Crystal record: Cs2LiSbI5Br (Pm)

Cs2LiSbI5Br was derived from Cs2LiSbBr6 (C2; itself made from CsPbCl3 by substitution) by replacing 83.3% of the Br by I in an ordered pattern.

Method
Structure relaxed by PBE in the program VASP. Relaxed separately: the machine-learned potential PET-OMat-S.

Computing times, on virtual CPUs of a shared server
Method | k-points | One run
PBE (VASP) | 5×5×2 | 5.6 min on 2 CPUs
PET-OMat-S | n/a | under 1 s on 1 CPU
One run is the wall time to compute the 10-atom cell from scratch, at fixed geometry with those k-points, plus any analysis of its bands, orbitals and charges, which differs between methods.

A machine-learned potential finds that this structure, once disturbed, distorts and gains at least 9 meV per atom. The relaxed crystal lies within 0.1 Å of the higher symmetry Pmm2. In a test of crystals so near a higher symmetry, about one in twenty had stopped over 1 meV per atom short of its minimum. The formation energy's elemental references include the Br2 molecule and the I2 molecule.

Properties
Property | PBE | PET-OMat-S
Formation energy (eV/atom) | −1.138 | −1.145
Volume per atom (Å³) | 45.80 | 46.01

It has no band gap in PBE.

Stability
At 0 K, PET-OMat-S finds a vibration that is very soft or unstable.

Structure
Monoclinic, Pm (No. 6), with a = 5.905 Å, b = 12.943 Å, c = 5.993 Å, β = 90.2°
Li 1a (0.986, 0, 0.003)
I 2c (0.993, 0.2679, 0.999), 1a (0.486, 0, 0.001), 1b (0.059, 1/2, 0.496), 1a (0.986, 0, 0.502)
Br 1b (0.542, 1/2, 0.996)
Sb 1b (0.983, 1/2, 0.002)
Cs 2c (0.486, 0.1971, 0.501)

Li has 6 I at 2.95 to 3.47 Å; Sb has 2 Br at 2.60 to 3.30 and 4 I at 3.00 to 3.06 Å.